Relaxed structures: Sc4Pd2AuGa

Films of Sc4Pd2AuGa with (10-10) faces were cut to different thicknesses. Each has the bulk's composition, and bare surfaces. Indices refer to the conventional cell of the ordered crystal (R-3m). On the cubic axes of the simpler crystal in which Ga and Au aren't told apart, (10-10) is of the type {211}. The in-plane lattice was held at the bulk's, and all atoms relaxed.

The (10-10) surface of Sc4Pd2AuGa (R-3m), 4.0 Å film, relaxed in r2SCAN:
24
Lattice="4.7048 0 0 0 23.204 0 0 0 15.6934" pbc="T T F"
Sc 2.352 6.933 6.477
Sc 2.352 18.433 6.509
Sc 2.352 0.988 6.554
Ga 2.352 3.825 6.607
Sc 2.352 12.696 6.591
Au 2.352 15.495 6.596
Pd 2.352 21.239 6.879
Pd 2.352 9.799 7.001
Pd 0 2.138 7.58
Sc 0 4.874 7.769
Au 0 7.735 7.847
Sc 0 16.407 7.79
Ga 0 19.337 7.847
Sc 0 10.595 7.924
Sc 0 22.266 7.903
Pd 0 13.331 8.114
Pd 2.352 5.67 8.692
Pd 2.352 17.435 8.814
Sc 2.352 2.774 9.102
Ga 2.352 11.644 9.086
Sc 2.352 14.482 9.14
Au 2.352 23.178 9.097
Sc 2.352 8.536 9.217
Sc 2.352 20.241 9.185

The (10-10) surface of Sc4Pd2AuGa (R-3m), 4.0 Å film, relaxed in PBEsol:
24
Lattice="4.6653 0 0 0 23.0176 0 0 0 15.6934" pbc="T T F"
Sc 2.333 6.9 6.461
Sc 2.333 18.295 6.485
Sc 2.333 0.947 6.557
Ga 2.333 3.772 6.596
Sc 2.333 12.589 6.607
Au 2.333 15.36 6.607
Pd 2.333 21.047 6.915
Pd 2.333 9.708 7.047
Pd 0 2.106 7.579
Sc 0 4.826 7.737
Au 0 7.673 7.847
Sc 0 16.281 7.762
Ga 0 19.181 7.847
Sc 0 22.082 7.932
Sc 0 10.519 7.956
Pd 0 13.239 8.114
Pd 2.333 5.637 8.647
Pd 2.333 17.315 8.778
Sc 2.333 2.756 9.086
Ga 2.333 11.573 9.098
Sc 2.333 14.398 9.136
Au 2.333 23.003 9.086
Sc 2.333 8.445 9.232
Sc 2.333 20.067 9.208

The (10-10) surface of Sc4Pd2AuGa (R-3m), 5.4 Å film, relaxed in r2SCAN:
32
Lattice="4.7048 0 0 0 23.204 0 0 0 17.0401" pbc="T T F"
Ga 2.352 4.15 6.437
Sc 2.352 6.969 6.487
Sc 2.352 18.418 6.473
Sc 2.352 12.641 6.631
Sc 2.352 1.385 6.662
Au 2.352 15.476 6.72
Pd 2.352 21.236 6.826
Pd 2.352 9.784 6.881
Sc 0 4.665 7.678
Ga 0 19.288 7.7
Sc 0 22.228 7.735
Sc 0 10.547 7.797
Sc 0 16.425 7.751
Au 0 7.565 7.93
Pd 0 13.272 8.043
Pd 0 1.825 8.158
Pd 2.352 5.909 8.882
Pd 2.352 17.667 8.997
Au 2.352 0.17 9.111
Sc 2.352 20.392 9.243
Sc 2.352 8.71 9.305
Ga 2.352 11.65 9.34
Sc 2.352 14.514 9.289
Sc 2.352 3.069 9.362
Pd 0 9.702 10.214
Pd 0 21.155 10.159
Au 0 15.462 10.32
Sc 0 6.35 10.378
Sc 0 18.298 10.409
Sc 0 0.766 10.553
Ga 0 3.585 10.603
Sc 0 12.521 10.567

The (10-10) surface of Sc4Pd2AuGa (R-3m), 5.4 Å film, relaxed in PBEsol:
32
Lattice="4.6653 0 0 0 23.0176 0 0 0 17.0401" pbc="T T F"
Ga 2.333 4.071 6.467
Sc 2.333 6.907 6.485
Sc 2.333 18.276 6.497
Sc 2.333 12.548 6.62
Sc 2.333 1.31 6.667
Au 2.333 15.357 6.737
Pd 2.333 9.702 6.881
Pd 2.333 21.064 6.867
Sc 0 4.658 7.709
Ga 0 19.15 7.738
Sc 0 10.476 7.773
Sc 0 16.302 7.766
Sc 0 22.054 7.759
Au 0 7.515 7.916
Pd 0 13.184 8.035
Pd 0 1.822 8.16
Pd 2.333 5.85 8.88
Pd 2.333 17.506 9.005
Au 2.333 0.157 9.124
Sc 2.333 3.015 9.331
Sc 2.333 8.636 9.281
Ga 2.333 11.54 9.302
Sc 2.333 14.388 9.274
Sc 2.333 20.215 9.267
Pd 0 9.627 10.173
Pd 0 20.989 10.159
Au 0 15.334 10.304
Sc 0 6.363 10.373
Sc 0 18.142 10.42
Sc 0 12.414 10.543
Sc 0 0.765 10.555
Ga 0 3.601 10.573

The (10-10) surface of Sc4Pd2AuGa (R-3m), 6.7 Å film, relaxed in r2SCAN:
40
Lattice="4.7048 0 0 0 23.204 0 0 0 18.3867" pbc="T T F"
Sc 2.352 18.401 6.475
Sc 2.352 1.109 6.571
Ga 2.352 3.956 6.631
Sc 2.352 6.833 6.609
Sc 2.352 12.646 6.565
Au 2.352 15.542 6.631
Pd 2.352 21.321 6.779
Pd 2.352 9.816 6.887
Ga 0 19.403 7.514
Sc 0 16.494 7.742
Sc 0 10.598 7.809
Sc 0 22.269 7.8
Pd 0 1.944 7.859
Sc 0 4.773 7.908
Au 0 7.623 7.977
Pd 0 13.364 7.962
Pd 2.352 5.696 9.053
Sc 2.352 14.508 9.141
Sc 2.352 20.308 9.116
Au 2.352 0 9.193
Sc 2.352 8.696 9.246
Ga 2.352 11.602 9.193
Sc 2.352 2.896 9.271
Pd 2.352 17.508 9.334
Pd 0 9.84 10.425
Au 0 15.581 10.41
Sc 0 18.431 10.478
Pd 0 21.26 10.528
Sc 0 0.935 10.587
Sc 0 6.71 10.645
Sc 0 12.606 10.577
Ga 0 3.801 10.873
Pd 2.352 13.388 11.499
Pd 2.352 1.883 11.607
Au 2.352 7.662 11.755
Sc 2.352 10.558 11.822
Sc 2.352 16.371 11.777
Ga 2.352 19.248 11.755
Sc 2.352 22.095 11.816
Sc 2.352 4.803 11.912

The (10-10) surface of Sc4Pd2AuGa (R-3m), 6.7 Å film, relaxed in PBEsol:
40
Lattice="4.6653 0 0 0 23.0176 0 0 0 18.3867" pbc="T T F"
Sc 2.333 18.255 6.5
Sc 2.333 1.073 6.58
Ga 2.333 3.92 6.628
Sc 2.333 6.802 6.611
Sc 2.333 12.544 6.576
Au 2.333 15.416 6.659
Pd 2.333 21.129 6.814
Pd 2.333 9.734 6.908
Ga 0 19.267 7.538
Sc 0 10.522 7.818
Sc 0 16.377 7.76
Sc 0 22.097 7.814
Pd 0 1.93 7.875
Sc 0 4.743 7.914
Au 0 7.571 7.983
Pd 0 13.269 7.968
Pd 2.333 5.676 9.035
Sc 2.333 14.39 9.139
Sc 2.333 20.141 9.138
Au 2.333 0 9.193
Sc 2.333 2.876 9.249
Sc 2.333 8.627 9.248
Ga 2.333 11.509 9.193
Pd 2.333 17.341 9.352
Pd 0 9.749 10.418
Au 0 15.447 10.404
Sc 0 18.275 10.473
Pd 0 21.088 10.511
Sc 0 0.92 10.573
Sc 0 6.64 10.627
Sc 0 12.496 10.569
Ga 0 3.75 10.849
Pd 2.333 13.283 11.479
Pd 2.333 1.888 11.573
Au 2.333 7.601 11.728
Sc 2.333 10.473 11.811
Sc 2.333 16.215 11.776
Ga 2.333 19.097 11.759
Sc 2.333 21.944 11.806
Sc 2.333 4.762 11.887
